Relaxed structures: In2Al5BN8

Hydrostatic pressure was applied to In2Al5BN8. The atoms and the lattice relaxed at each pressure.

In2Al5BN8 (P3m1), at 1.5 GPa, relaxed in PBE (VASP):
{"group": "P3m1", "cell": {"a": 3.168, "c": 20.704}, "sites": [["Al", "1a", 0, 0, 0.361], ["Al", "1a", 0, 0, 0.6326], ["Al", "1a", 0, 0, 0.8739], ["Al", "1c", "2/3", "1/3", 0.2401], ["Al", "1c", "2/3", "1/3", 0.7534], ["B", "1a", 0, 0, 0.1409], ["In", "1c", "2/3", "1/3", 0.0112], ["In", "1c", "2/3", "1/3", 0.4984], ["N", "1a", 0, 0, 0.2131], ["N", "1a", 0, 0, 0.451], ["N", "1a", 0, 0, 0.7238], ["N", "1a", 0, 0, 0.9639], ["N", "1c", "2/3", "1/3", 0.1169], ["N", "1c", "2/3", "1/3", 0.3313], ["N", "1c", "2/3", "1/3", 0.6039], ["N", "1c", "2/3", "1/3", 0.8445]]}

In2Al5BN8 (P3m1), at 3 GPa, relaxed in PBE (VASP):
{"group": "P3m1", "cell": {"a": 3.159, "c": 20.66}, "sites": [["Al", "1a", 0, 0, 0.361], ["Al", "1a", 0, 0, 0.6327], ["Al", "1a", 0, 0, 0.8739], ["Al", "1c", "2/3", "1/3", 0.2401], ["Al", "1c", "2/3", "1/3", 0.7534], ["B", "1a", 0, 0, 0.1408], ["In", "1c", "2/3", "1/3", 0.0113], ["In", "1c", "2/3", "1/3", 0.4985], ["N", "1a", 0, 0, 0.213], ["N", "1a", 0, 0, 0.4509], ["N", "1a", 0, 0, 0.7238], ["N", "1a", 0, 0, 0.9638], ["N", "1c", "2/3", "1/3", 0.1169], ["N", "1c", "2/3", "1/3", 0.3313], ["N", "1c", "2/3", "1/3", 0.604], ["N", "1c", "2/3", "1/3", 0.8444]]}

In2Al5BN8 (P3m1), at 4.5 GPa, relaxed in PBE (VASP):
{"group": "P3m1", "cell": {"a": 3.15, "c": 20.617}, "sites": [["Al", "1a", 0, 0, 0.361], ["Al", "1a", 0, 0, 0.6327], ["Al", "1a", 0, 0, 0.8738], ["Al", "1c", "2/3", "1/3", 0.2402], ["Al", "1c", "2/3", "1/3", 0.7534], ["B", "1a", 0, 0, 0.1407], ["In", "1c", "2/3", "1/3", 0.0114], ["In", "1c", "2/3", "1/3", 0.4986], ["N", "1a", 0, 0, 0.213], ["N", "1a", 0, 0, 0.4509], ["N", "1a", 0, 0, 0.7238], ["N", "1a", 0, 0, 0.9638], ["N", "1c", "2/3", "1/3", 0.1169], ["N", "1c", "2/3", "1/3", 0.3313], ["N", "1c", "2/3", "1/3", 0.604], ["N", "1c", "2/3", "1/3", 0.8444]]}
